Relaxed structures: Mg2ZnBN3

In Mg2ZnBN3, every Zn atom was replaced by Ca or Hg. Each began in the structure of Mg2ZnBN3, and the atoms and the lattice relaxed within its symmetry.

Mg2ZnBN3 (I4/mmm), relaxed in PBEsol (VASP):
{"group": "I4/mmm", "cell": {"a": 4.34, "c": 15.534}, "sites": [["B", "4d", 0, 0.5, 0.25], ["Mg", "4c", 0, 0.5, 0], ["Mg", "4e", 0, 0, 0.3699], ["N", "2a", 0, 0, 0], ["N", "2b", 0, 0, 0.5], ["N", "8g", 0, 0.5, 0.1631], ["Zn", "4e", 0, 0, 0.1249]]}

Mg2ZnBN3 (I4/mmm), relaxed in vdW-DF2 (VASP):
{"group": "I4/mmm", "cell": {"a": 4.447, "c": 15.893}, "sites": [["B", "4d", 0, 0.5, 0.25], ["Mg", "4c", 0, 0.5, 0], ["Mg", "4e", 0, 0, 0.3706], ["N", "2a", 0, 0, 0], ["N", "2b", 0, 0, 0.5], ["N", "8g", 0, 0.5, 0.1653], ["Zn", "4e", 0, 0, 0.1253]]}

Mg2ZnBN3 (I4/mmm), relaxed in LDA (SIESTA):
{"group": "I4/mmm", "cell": {"a": 4.307, "c": 15.432}, "sites": [["B", "4d", 0, 0.5, 0.25], ["Mg", "4c", 0, 0.5, 0], ["Mg", "4e", 0, 0, 0.37], ["N", "2a", 0, 0, 0], ["N", "2b", 0, 0, 0.5], ["N", "8g", 0, 0.5, 0.1621], ["Zn", "4e", 0, 0, 0.1249]]}

CaMg2BN3 (I4/mmm), relaxed in vdW-DF2 (VASP):
{"group": "I4/mmm", "cell": {"a": 4.657, "c": 16.476}, "sites": [["B", "4d", 0, 0.5, 0.25], ["Ca", "4e", 0, 0, 0.1373], ["Mg", "4c", 0, 0.5, 0], ["Mg", "4e", 0, 0, 0.3731], ["N", "2a", 0, 0, 0], ["N", "2b", 0, 0, 0.5], ["N", "8g", 0, 0.5, 0.1684]]}

CaMg2BN3 (I4/mmm), relaxed in r2SCAN (VASP):
{"group": "I4/mmm", "cell": {"a": 4.587, "c": 16.172}, "sites": [["B", "4d", 0, 0.5, 0.25], ["Ca", "4e", 0, 0, 0.1374], ["Mg", "4c", 0, 0.5, 0], ["Mg", "4e", 0, 0, 0.3727], ["N", "2a", 0, 0, 0], ["N", "2b", 0, 0, 0.5], ["N", "8g", 0, 0.5, 0.1671]]}

CaMg2BN3 (I4/mmm), relaxed in LDA (SIESTA):
{"group": "I4/mmm", "cell": {"a": 4.542, "c": 15.939}, "sites": [["B", "4d", 0, 0.5, 0.25], ["Ca", "4e", 0, 0, 0.1374], ["Mg", "4c", 0, 0.5, 0], ["Mg", "4e", 0, 0, 0.3721], ["N", "2a", 0, 0, 0], ["N", "2b", 0, 0, 0.5], ["N", "8g", 0, 0.5, 0.1651]]}

Mg2HgBN3 (I4/mmm), relaxed in vdW-DF2 (VASP):
{"group": "I4/mmm", "cell": {"a": 4.646, "c": 17.056}, "sites": [["B", "4d", 0, 0.5, 0.25], ["Hg", "4e", 0, 0, 0.1317], ["Mg", "4c", 0, 0.5, 0], ["Mg", "4e", 0, 0, 0.3708], ["N", "2a", 0, 0, 0], ["N", "2b", 0, 0, 0.5], ["N", "8g", 0, 0.5, 0.1709]]}

Mg2HgBN3 (I4/mmm), relaxed in r2SCAN (VASP):
{"group": "I4/mmm", "cell": {"a": 4.538, "c": 16.521}, "sites": [["B", "4d", 0, 0.5, 0.25], ["Hg", "4e", 0, 0, 0.1315], ["Mg", "4c", 0, 0.5, 0], ["Mg", "4e", 0, 0, 0.3711], ["N", "2a", 0, 0, 0], ["N", "2b", 0, 0, 0.5], ["N", "8g", 0, 0.5, 0.1685]]}

Mg2HgBN3 (I4/mmm), relaxed in LDA (SIESTA):
{"group": "I4/mmm", "cell": {"a": 4.489, "c": 16.321}, "sites": [["B", "4d", 0, 0.5, 0.25], ["Hg", "4e", 0, 0, 0.1319], ["Mg", "4c", 0, 0.5, 0], ["Mg", "4e", 0, 0, 0.371], ["N", "2a", 0, 0, 0], ["N", "2b", 0, 0, 0.5], ["N", "8g", 0, 0.5, 0.1666]]}
